Relaxed structures: In2O3

Films of In2O3 with (10-11) faces were cut to different thicknesses. Each has the bulk's composition, and bare surfaces. The in-plane lattice was held at the bulk's, and all atoms relaxed.

The (10-11) surface of In2O3 (R-3c), 4.6 Å film, relaxed in PBE (VASP):
10
Lattice="5.8833 0 0 -2.6467 4.913 0 0 0 17.1664" pbc="T T F"
O -0.056 1.187 7.212
O 2.952 2.322 7.235
In 2.302 4.256 7.164
O 0.293 4.186 7.893
In 1.737 1 8.539
In -1.147 2.487 8.627
O 3.534 4.214 9.273
O 3.522 1.166 9.932
O 0.646 2.3 9.954
In 1.525 4.145 10.002

The (10-11) surface of In2O3 (R-3c), 6.9 Å film, relaxed in PBE (VASP):
15
Lattice="5.8833 0 0 -2.6467 4.913 0 0 0 19.463" pbc="T T F"
O 0.118 1.155 7.351
O 3.158 2.792 7.351
O 0.315 4.43 7.351
In 2.063 1.225 8.169
In -0.78 2.863 8.169
In 2.259 4.5 8.169
O 3.769 0.873 9.732
O 0.926 2.511 9.732
O -1.917 4.148 9.731
In 1.374 0.854 11.294
In 4.414 2.492 11.294
In 1.57 4.129 11.294
O 5.346 0.802 12.112
O 2.503 2.44 12.112
O -0.341 4.077 12.112

The (10-11) surface of In2O3 (R-3c), 9.2 Å film, relaxed in PBE (VASP):
20
Lattice="5.8833 0 0 -2.6467 4.913 0 0 0 21.7596" pbc="T T F"
O 2.328 2.499 6.408
In 2.084 4.334 7.189
O -0.511 1.388 7.371
In 1.582 1.141 7.77
O 0.21 4.445 8.2
O 3.353 4.04 8.952
In -0.905 2.704 9.14
O 1.195 2.092 9.662
In 1.801 4.134 10.396
O 4.138 1.31 10.63
O -0.312 3.921 11.13
In 2.026 1.096 11.364
O 2.632 3.139 12.098
In -1.151 2.527 12.62
O 0.474 1.19 12.808
O 3.616 0.786 13.56
In 2.244 4.089 13.99
O -1.546 3.843 14.388
In 1.742 0.897 14.57
O 1.498 2.732 15.352
